Relaxed structures: PtPdSi

In PtPdSi, a fraction x of the Pt atoms was replaced by Ni. Every composition used one cell of 9 atoms with 3 of these sites, and the atoms and the lattice relaxed.

PtPdSi (Amm2), relaxed in r2SCAN (VASP):
{"group": "Amm2", "cell": {"a": 3.559, "b": 11.134, "c": 6.519}, "sites": [["Pd", "2b", 0.5, 0, 0.6161], ["Pd", "4d", 0, 0.1308, 0.8665], ["Pt", "2a", 0, 0, 0.2774], ["Pt", "4e", 0.5, 0.2021, 0.1791], ["Si", "2b", 0.5, 0, 0.0105], ["Si", "4d", 0, 0.1693, 0.5025]]}

PtPdSi (Amm2), relaxed in PBE (CP2K):
{"group": "Amm2", "cell": {"a": 3.582, "b": 11.31, "c": 6.523}, "sites": [["Pd", "2b", 0.5, 0, 0.3854], ["Pd", "4d", 0, 0.1311, 0.1348], ["Pt", "2a", 0, 0, 0.7248], ["Pt", "4e", 0.5, 0.1992, 0.8137], ["Si", "2b", 0.5, 0, 0.9923], ["Si", "4d", 0, 0.1701, 0.5002]]}

NiPt2Pd3Si3 (Amm2), relaxed in PBEsol (VASP):
{"group": "Amm2", "cell": {"a": 3.458, "b": 11.162, "c": 6.315}, "sites": [["Ni", "2a", 0, 0, 0.742], ["Pd", "2b", 0.5, 0, 0.4061], ["Pd", "4d", 0, 0.1322, 0.1368], ["Pt", "4e", 0.5, 0.1838, 0.784], ["Si", "2b", 0.5, 0, 0.9933], ["Si", "4d", 0, 0.1641, 0.5086]]}

NiPt2Pd3Si3 (Amm2), relaxed in r2SCAN (VASP):
{"group": "Amm2", "cell": {"a": 3.502, "b": 11.224, "c": 6.315}, "sites": [["Ni", "2a", 0, 0, 0.7447], ["Pd", "2b", 0.5, 0, 0.4057], ["Pd", "4d", 0, 0.1326, 0.1376], ["Pt", "4e", 0.5, 0.1815, 0.7798], ["Si", "2b", 0.5, 0, 0.9939], ["Si", "4d", 0, 0.1637, 0.5104]]}

NiPt2Pd3Si3 (Amm2), relaxed in PBE (CP2K):
{"group": "Amm2", "cell": {"a": 3.523, "b": 11.316, "c": 6.377}, "sites": [["Ni", "2a", 0, 0, 0.7435], ["Pd", "2b", 0.5, 0, 0.4063], ["Pd", "4d", 0, 0.1324, 0.1372], ["Pt", "4e", 0.5, 0.1825, 0.7815], ["Si", "2b", 0.5, 0, 0.9934], ["Si", "4d", 0, 0.164, 0.5098]]}

Ni2PtPd3Si3 (Amm2), relaxed in PBEsol (VASP):
{"group": "Amm2", "cell": {"a": 3.273, "b": 11.147, "c": 6.492}, "sites": [["Ni", "4e", 0.5, 0.1954, 0.1886], ["Pd", "2b", 0.5, 0, 0.6157], ["Pd", "4d", 0, 0.1397, 0.8668], ["Pt", "2a", 0, 0, 0.2686], ["Si", "2b", 0.5, 0, 0.0043], ["Si", "4d", 0, 0.1679, 0.5002]]}

Ni2PtPd3Si3 (Amm2), relaxed in r2SCAN (VASP):
{"group": "Amm2", "cell": {"a": 3.39, "b": 10.916, "c": 6.537}, "sites": [["Ni", "4e", 0.5, 0.2033, 0.1751], ["Pd", "2b", 0.5, 0, 0.6149], ["Pd", "4d", 0, 0.1371, 0.8709], ["Pt", "2a", 0, 0, 0.2695], ["Si", "2b", 0.5, 0, 0.0119], ["Si", "4d", 0, 0.1671, 0.5058]]}

Ni2PtPd3Si3 (Amm2), relaxed in PBE (CP2K):
{"group": "Amm2", "cell": {"a": 3.396, "b": 11.129, "c": 6.551}, "sites": [["Ni", "4e", 0.5, 0.1995, 0.1835], ["Pd", "2b", 0.5, 0, 0.6138], ["Pd", "4d", 0, 0.1378, 0.8691], ["Pt", "2a", 0, 0, 0.2678], ["Si", "2b", 0.5, 0, 0.0083], ["Si", "4d", 0, 0.1675, 0.5024]]}

NiPdSi (Amm2), relaxed in r2SCAN (VASP):
{"group": "Amm2", "cell": {"a": 3.286, "b": 11.157, "c": 6.265}, "sites": [["Ni", "2a", 0, 0, 0.7445], ["Ni", "4e", 0.5, 0.18, 0.7821], ["Pd", "2b", 0.5, 0, 0.4077], ["Pd", "4d", 0, 0.1384, 0.1342], ["Si", "2b", 0.5, 0, 0.9865], ["Si", "4d", 0, 0.1633, 0.5143]]}

NiPdSi (Amm2), relaxed in PBE (CP2K):
{"group": "Amm2", "cell": {"a": 3.308, "b": 11.27, "c": 6.324}, "sites": [["Ni", "2a", 0, 0, 0.7438], ["Ni", "4e", 0.5, 0.1806, 0.783], ["Pd", "2b", 0.5, 0, 0.4073], ["Pd", "4d", 0, 0.1386, 0.1342], ["Si", "2b", 0.5, 0, 0.9868], ["Si", "4d", 0, 0.1631, 0.5139]]}
